Y3MnCo2 (I41/amd)

The starting structure is that of HfMn (Fd-3m), with the Mn on one of its sites replaced by Co, and Hf replaced by Y.

VASP relaxed the atoms and the lattice in PBE, with PBE PAW potentials (Mn_pv, Co, Y_sv), a 520 eV cutoff, Gaussian smearing of 0.1 eV and 4×4×4 k-points along the computed cell's own vectors. The spins are collinear and spin–orbit coupling is left out, so no moment has an orbital part. An atom's moment is the part within a sphere round it, so the atoms' moments needn't add up to the cell's. In a test, such moments on V to Ni lay typically 0.2 to 0.4 μB from measured ordered moments. In a test, a search of spin orders like the one below ended with antiparallel spins for three in four known antiferromagnets, and with parallel ones for seven in eight ferromagnets.

Computing times, on virtual CPUs of a shared Intel Xeon server
Method | k-points | Work | Runs | Total CPU time
PBE (VASP) | 4×4×4 | 1 cell of 24 atoms, relaxed | 10 | 24 h
A total includes any relaxation, mostly from another method's geometry, and further runs for band edges, spin states, other properties or references, whose cells and meshes can differ.

The relaxed crystal lies within 0.1 Å of the higher symmetry Fd-3m. In a test of crystals so near a higher symmetry, about one in twenty had stopped over 1 meV per atom short of its minimum. The PBE formation energy is against the pure elements, each relaxed by the same method, and has no fitted corrections. In a test on known compounds, such values lay typically 0.05 eV per atom from measured enthalpies, and over 0.18 in one case of ten. It doesn't show whether the crystal is stable against other compounds.

The crystal is tetragonal (I41/amd). Its 24-atom cell in extended XYZ format, in Å:
24
Lattice="0 6.1818 6.1818 6.1607 0 6.1818 6.1607 6.1818 0" pbc="T T T"
Mn 7.701 7.727 7.727
Mn 7.701 4.636 4.636
Mn 4.621 4.636 7.727
Mn 4.621 7.727 4.636
Co 5.283 5.293 5.293
Co 5.283 7.071 7.071
Co 7.039 7.071 5.293
Co 7.039 5.293 7.071
Co 10.119 10.162 10.162
Co 10.119 8.384 8.384
Co 8.363 8.384 10.162
Co 8.363 10.162 8.384
Y 2.485 6.182 6.182
Y 9.837 6.182 6.182
Y 6.161 6.182 2.49
Y 6.161 6.182 9.873
Y 6.161 9.873 6.182
Y 6.161 2.49 6.182
Y 0.596 3.091 3.091
Y 5.565 3.091 3.091
Y 3.08 3.091 0.601
Y 3.08 3.091 5.581
Y 3.08 5.581 3.091
Y 3.08 0.601 3.091

Spin moments in μB, in the same order of atoms:
PBE: −2.99 −2.99 2.99 2.99 0.10 0.10 −0.09 −0.09 0.10 0.10 −0.09 −0.09 −0.08 0.08 0.00 0.00 0.00 0.00 −0.08 0.08 0.00 0.00 0.00 0.00

Net spin moment of the 24-atom cell: PBE gives 0.05 μB
Formation energy: PBE gives −0.050 eV/atom
Volume: PBE gives 19.62 Å³ per atom

In PBE the state given has antiparallel spins that cancel, and no gap or one of under 0.1 eV. Its spins started with sizes of 4 μB on Mn and 2.5 μB on Co. The crystal was first relaxed from a start with parallel spins, and two other patterns of signs were then tried at that geometry. The lower lay 36 meV per atom of Co or Mn below the first state, so it was relaxed in its turn and is the one given. The first had parallel spins, with a net moment of 16.70 μB for this cell. An order that wasn't tried may lie lower. The relaxation kept the symmetry of the atoms and their starting spins. Any distortions of under 0.02 Å were then averaged out. The crystal started in the space group Fd-3m and ended in I41/amd. That change may belong to this one state at 0 K, and need not be seen in a sample.